Relaxed structures: LiIrBi2O6

Biaxial strain was applied to LiIrBi2O6 in the (11-20) plane. Positive strain is tensile. Indices refer to the conventional cell of the ordered crystal (R3). The atoms and the rest of the lattice relaxed, so that the only stress is the imposed one.

LiIrBi2O6 (R3), -1.2% biaxial strain in the (11-20) plane, relaxed in r2SCAN:
10
Lattice="3.9739 -2.8102 2.8354 0.0727 -5.5936 0.01 3.9678 -2.8001 -2.8172" pbc="T T T"
O 4.107 -6.375 -1.655
O 4.085 -3.668 -0.995
O 1.934 -5.202 -0.533
Li 7.968 -11.162 0.034
Bi 6.163 -8.603 0.029
Ir 3.823 -5.349 0.012
Bi 2.07 -2.893 0.004
O 5.724 -5.218 0.527
O 3.394 -6.876 1.193
O 3.323 -4.196 1.535

LiIrBi2O6 (R3), -1.2% biaxial strain in the (11-20) plane, relaxed in PBEsol:
10
Lattice="3.954 -2.7882 2.83 0.0606 -5.5658 0.0105 3.9482 -2.7776 -2.8115" pbc="T T T"
O 4.081 -6.346 -1.644
O 4.061 -3.651 -1.001
O 1.917 -5.179 -0.522
Li 7.912 -11.083 0.035
Bi 6.11 -8.526 0.03
Ir 3.801 -5.318 0.013
Bi 2.043 -2.855 0.002
O 5.695 -5.193 0.52
O 3.382 -6.839 1.19
O 3.315 -4.168 1.531

LiIrBi2O6 (R3), -2.4% biaxial strain in the (11-20) plane, relaxed in r2SCAN:
10
Lattice="3.9286 -2.7818 2.8712 0.0719 -5.5256 0.021 3.9167 -2.7603 -2.834" pbc="T T T"
O 4.066 -6.311 -1.646
O 4.045 -3.627 -1.002
O 1.899 -5.153 -0.522
Ir 3.78 -5.294 0.026
Bi 2.033 -2.839 0.008
Li 7.852 -11.019 0.07
Bi 6.083 -8.476 0.058
O 5.673 -5.163 0.543
O 3.36 -6.801 1.234
O 3.284 -4.136 1.541

LiIrBi2O6 (R3), -2.4% biaxial strain in the (11-20) plane, relaxed in PBEsol:
10
Lattice="3.9089 -2.76 2.8654 0.0599 -5.4982 0.0213 3.8973 -2.7382 -2.8283" pbc="T T T"
O 4.039 -6.283 -1.635
O 4.02 -3.61 -1.009
O 1.882 -5.13 -0.51
Ir 3.758 -5.262 0.026
Bi 2.005 -2.801 0.004
Li 7.798 -10.941 0.07
Bi 6.031 -8.397 0.06
O 5.645 -5.139 0.536
O 3.348 -6.764 1.23
O 3.279 -4.109 1.539

LiIrBi2O6 (R3), -3.6% biaxial strain in the (11-20) plane, relaxed in r2SCAN:
10
Lattice="3.8831 -2.7537 2.9074 0.071 -5.4576 0.0324 3.8657 -2.7201 -2.8518" pbc="T T T"
O 4.026 -6.246 -1.637
O 4.005 -3.584 -1.009
O 1.864 -5.104 -0.51
Ir 3.736 -5.238 0.039
Bi 1.995 -2.785 0.012
Bi 6.003 -8.348 0.087
Li 7.669 -5.421 0.073
O 5.621 -5.109 0.558
O 3.324 -6.725 1.274
O 3.245 -4.078 1.548

LiIrBi2O6 (R3), -3.6% biaxial strain in the (11-20) plane, relaxed in PBEsol:
10
Lattice="3.8634 -2.7322 2.9012 0.0592 -5.4305 0.0329 3.8468 -2.6982 -2.8461" pbc="T T T"
O 3.997 -6.218 -1.628
O 3.98 -3.569 -1.017
O 1.846 -5.082 -0.499
Ir 3.715 -5.206 0.039
Bi 1.967 -2.747 0.006
Li 7.687 -10.802 0.106
Bi 5.952 -8.268 0.09
O 5.593 -5.087 0.553
O 3.313 -6.688 1.27
O 3.241 -4.052 1.548

LiIrBi2O6 (R3), -3.6% biaxial strain in the (11-20) plane, other dimensions held, relaxed in r2SCAN:
10
Lattice="3.8744 -2.7371 2.8007 0.071 -5.4577 0 3.8744 -2.7371 -2.8007" pbc="T T T"
O 4.014 -6.276 -1.648
O 3.993 -3.596 -1.046
O 1.862 -5.106 -0.512
Li 7.735 -10.847 0.004
Bi 5.978 -8.33 0.01
Ir 3.742 -5.239 -0.001
Bi 1.988 -2.78 -0.008
O 5.629 -5.12 0.486
O 3.336 -6.731 1.21
O 3.281 -4.072 1.507

LiIrBi2O6 (R3), -3.6% biaxial strain in the (11-20) plane, other dimensions held, relaxed in PBEsol:
10
Lattice="3.8551 -2.7154 2.7952 0.0592 -5.4307 0 3.8551 -2.7154 -2.7952" pbc="T T T"
O 3.985 -6.25 -1.637
O 3.968 -3.583 -1.057
O 1.844 -5.086 -0.497
Li 7.681 -10.77 0.004
Bi 5.924 -8.25 0.011
Ir 3.72 -5.208 -0.001
Bi 1.96 -2.741 -0.011
O 5.602 -5.096 0.476
O 3.326 -6.693 1.208
O 3.28 -4.043 1.503
